Relaxed structures: HfZrV4

In HfZrV4, one Hf atom in 4 was replaced by Ti or Ta. All runs used one cell of 24 atoms, in which the atoms and the lattice relaxed.

HfZrV4 (F-43m), relaxed in SCAN+rVV10 (VASP):
{"group": "F-43m", "cell": {"a": 7.246}, "sites": [["Hf", "4a", 0, 0, 0], ["V", "16e", 0.125, 0.125, 0.625], ["Zr", "4c", 0.25, 0.25, 0.25]]}

HfZrV4 (F-43m), relaxed in HSE06 (our DFT code):
{"group": "F-43m", "cell": {"a": 7.276}, "sites": [["Hf", "4a", 0, 0, 0], ["V", "16e", 0.1245, 0.1245, 0.6245], ["Zr", "4c", 0.25, 0.25, 0.25]]}

Ti substituting for Hf in HfZrV4 (F-43m), 1 in 4, relaxed in r2SCAN (our DFT code):
{"group": "P-43m", "cell": {"a": 7.288}, "sites": [["Hf", "3c", 0, 0.5, 0.5], ["Ti", "1a", 0, 0, 0], ["V", "4e", 0.3741, 0.3741, 0.6259], ["V", "12i", 0.1208, 0.1208, 0.6317], ["Zr", "4e", 0.2495, 0.2495, 0.2495]]}

Ti substituting for Hf in HfZrV4 (F-43m), 1 in 4, relaxed in PBEsol (our DFT code):
{"group": "P-43m", "cell": {"a": 7.213}, "sites": [["Hf", "3c", 0, 0.5, 0.5], ["Ti", "1a", 0, 0, 0], ["V", "4e", 0.3745, 0.3745, 0.6255], ["V", "12i", 0.1225, 0.1225, 0.6297], ["Zr", "4e", 0.2486, 0.2486, 0.2486]]}

Ti substituting for Hf in HfZrV4 (F-43m), 1 in 4, relaxed in r2SCAN+SOC (our DFT code):
{"group": "P-43m", "cell": {"a": 7.281}, "sites": [["Hf", "3c", 0, 0.5, 0.5], ["Ti", "1a", 0, 0, 0], ["V", "4e", 0.3735, 0.3735, 0.6265], ["V", "12i", 0.1204, 0.1204, 0.6319], ["Zr", "4e", 0.2498, 0.2498, 0.2498]]}

Ta substituting for Hf in HfZrV4 (F-43m), 1 in 4, relaxed in r2SCAN (our DFT code):
{"group": "P-43m", "cell": {"a": 7.289}, "sites": [["Hf", "3c", 0, 0.5, 0.5], ["Ta", "1a", 0, 0, 0], ["V", "4e", 0.374, 0.374, 0.626], ["V", "12i", 0.1209, 0.1209, 0.6317], ["Zr", "4e", 0.25, 0.25, 0.25]]}

Ta substituting for Hf in HfZrV4 (F-43m), 1 in 4, relaxed in PBEsol (our DFT code):
{"group": "P-43m", "cell": {"a": 7.216}, "sites": [["Hf", "3c", 0, 0.5, 0.5], ["Ta", "1a", 0, 0, 0], ["V", "4e", 0.3744, 0.3744, 0.6256], ["V", "12i", 0.1222, 0.1222, 0.6299], ["Zr", "4e", 0.2495, 0.2495, 0.2495]]}

Ta substituting for Hf in HfZrV4 (F-43m), 1 in 4, relaxed in r2SCAN+SOC (our DFT code):
{"group": "P-43m", "cell": {"a": 7.282}, "sites": [["Hf", "3c", 0, 0.5, 0.5], ["Ta", "1a", 0, 0, 0], ["V", "4e", 0.3737, 0.3737, 0.6263], ["V", "12i", 0.1209, 0.1209, 0.6315], ["Zr", "4e", 0.2501, 0.2501, 0.2501]]}

Ta substituting for Hf in HfZrV4 (F-43m), 1 in 4, relaxed in SCAN+rVV10 (VASP):
{"group": "P-43m", "cell": {"a": 7.228}, "sites": [["Hf", "3c", 0, 0.5, 0.5], ["Ta", "1a", 0, 0, 0], ["V", "4e", 0.375, 0.375, 0.625], ["V", "12i", 0.1245, 0.1245, 0.6262], ["Zr", "4e", 0.2484, 0.2484, 0.2484]]}

Ta substituting for Hf in HfZrV4 (F-43m), 1 in 4, relaxed in HSE06 (our DFT code) (doubtful: the cells may differ in a second way, such as a distortion that only some of them made, so their differences needn't come from the stated change):
{"group": "P-43m", "cell": {"a": 7.263}, "sites": [["Hf", "3c", 0, 0.5, 0.5], ["Ta", "1a", 0, 0, 0], ["V", "4e", 0.3733, 0.3733, 0.6267], ["V", "12i", 0.1176, 0.1176, 0.6351], ["Zr", "4e", 0.2511, 0.2511, 0.2511]]}
